Computed properties of LiYAlSi2 (Imm2)

The starting structure is that of Y2AlSi2 (Immm), with half of the Y replaced by Li in one ordered arrangement.

How was it computed?
We optimised the atoms and lattice with plane-wave PBE in VASP, keeping the symmetry. For comparison we relaxed it with the machine-learned potential PET-OMat-S.

Computing times, on virtual CPUs of a shared server
Method | k-points | One run
PBE (VASP) | 12×12×12 | 3.8 min on 2 CPUs
PET-OMat-S | n/a | under 1 s on 1 CPU
One run is the wall time to compute the 5-atom cell from scratch, at fixed geometry with those k-points, plus any analysis of its bands, orbitals and charges, which differs between methods.

The density of states is a broadened average over interpolated bands, and can be 20% or more from the value at the Fermi level itself.

What does the calculation predict?
Formation energy (eV/atom): PBE gives −0.359, PET-OMat-S gives −0.347
Volume per atom (Å³): PBE gives 19.16, PET-OMat-S gives 19.19
Bulk modulus (GPa): PET-OMat-S gives 66
Density of states at E_F (states/eV per atom): PBE gives 0.47

It has no band gap in PBE, and the states at the Fermi level are mainly Y d and Si p.

What is known of its stability?
At 0 K, PET-OMat-S finds it unstable, with imaginary vibration in a supercell of 40 atoms (down to 37i cm⁻¹).

Where are the atoms?
The crystal is orthorhombic (Imm2). Its primitive cell in fractional coordinates:
a, b, c = 5.486, 5.486, 5.486 Å; α, β, γ = 136.91°, 119.16°, 77.43°
Li 0.713 0.213 0.5
Al 0.9864 0.9864 0
Si 0.2881 0.5034 0.7847
Si 0.7187 0.5034 0.2153
Y 0.2938 0.7938 0.5